CsK2Br3 (Immm)

CsK2Br3 was derived from CsK2Br3 (P-3m1) by relaxing it anew from a structure of space group Immm.

The geometry is from r2SCAN (our DFT code, 500 eV cutoff) under symmetry constraints. Single-point runs followed with the hybrid HSE06 (our DFT code). Values from PBEsol (our DFT code) follow a separate relaxation.

Computing times, on virtual CPUs of a shared AMD EPYC server
Method | k-points | One run
r2SCAN (our DFT code) | 5×5×5 | 56 s on 1 CPU
PBEsol (our DFT code) | 5×5×5 | 25 s on 1 CPU
rSCAN (Quantum ESPRESSO) | 5×5×5 | not given
mBEEF (VASP) | 5×5×5 | not given
DD-r2SCANH (VASP) | 3×3×3 | not given
HSE06 (our DFT code) | 3×3×3 | 42 s on 1 CPU
RPA@r2SCAN (VASP) | n/a | not given
HSE06+BSE (VASP) | 5×5×5 | not given
One run is the wall time to compute the 6-atom cell from scratch, at fixed geometry with those k-points, plus any analysis of its bands, orbitals and charges, which differs between methods. One run of DD-r2SCANH (VASP) leaves out the run for its permittivity. Semilocal runs correct the energies, forces and stresses of HSE06 (our DFT code) for a coarse k-mesh, and a single run's time leaves them out. The time of a method with +BSE in its name includes its semilocal bands and screening, but not the run whose gap it borrows. The RPA's time for a cell covers about twenty starts of its program, on the primitive cell and several k-meshes, which count as one run.

The formation energy's elemental references include the Br2 molecule. The HSE06 k-mesh is coarse, which can put its gap about 0.05 eV off.

The crystal is orthorhombic (Immm). Its primitive cell in POSCAR format:
CsK2Br3
1.0
-4.8042 0 0
0 6.9416 0
2.4021 -3.4708 -7.3009
K Br Cs
2 3 1
Direct
0.6652 0.6652 0.3304
0.3348 0.3348 0.6696
0 0.5 0
0.3174 0.8174 0.6347
0.6826 0.1826 0.3653
0 0 0

Cs has 6 Br at 3.47 to 3.59 Å; K has 6 Br at 3.27 to 3.48 Å.

Property | Method and value
Band gap (eV) | r2SCAN gives 4.90, HSE06 gives 5.44, PBEsol gives 4.25
Formation energy (eV/atom) | r2SCAN gives −2.070, PBEsol gives −1.855
Volume per atom (Å³) | r2SCAN gives 40.58, PBEsol gives 39.15
Mean static permittivity | r2SCAN gives 5.8, PBEsol gives 6.4
Bulk modulus (GPa) | PBEsol gives 14
Harmonic-mean electron mass (m_e) | r2SCAN gives 0.393, HSE06 gives 0.386, PBEsol gives 0.372

In r2SCAN the gap is direct; the valence edge is mainly Br p. The hybrid DD-r2SCANH in the program VASP disagrees on the band gap, giving 7.46 eV. Excitons were added by the Bethe-Salpeter equation (HSE06+BSE, in VASP), on PBEsol bands moved rigidly to the gap of HSE06. In tests, such excitons' binding energies lay up to 35% above those of published calculations. The ions are held still. In a polar crystal their screening weakens the real binding, at times severalfold if it is well under 1 eV. The equation's k-mesh and limited bands can put its refractive index 5% off, or 10% near the absorption edge. HSE06's gap is often 1 to 3 eV too narrow in a wide-gap crystal, and about 1 eV in a thin film, which puts the excitons too low by as much, and an index up to 15% too high. In HSE06+BSE, the lowest direct exciton's binding energy is 0.86 eV, the lowest bright exciton's energy is 4.58 eV and the mean refractive index at 589 nm is 1.78. The binding energy counts from the smallest direct gap, and that exciton is bright.

At 0 K, r2SCAN finds no imaginary vibration at the zone centre. In r2SCAN another structure, of space group P-3m1, lies 10 meV/atom lower. The RPA's numerical error is about 5 meV per atom in a crystal with a clear gap and 15 in one without, or at times three times that, so it doesn't resolve smaller differences. In RPA@r2SCAN (VASP), at the r2SCAN geometry, this crystal's formation energy from the elements is −2.087 eV/atom, and another structure, of space group P-3m1, lies 9 meV/atom lower.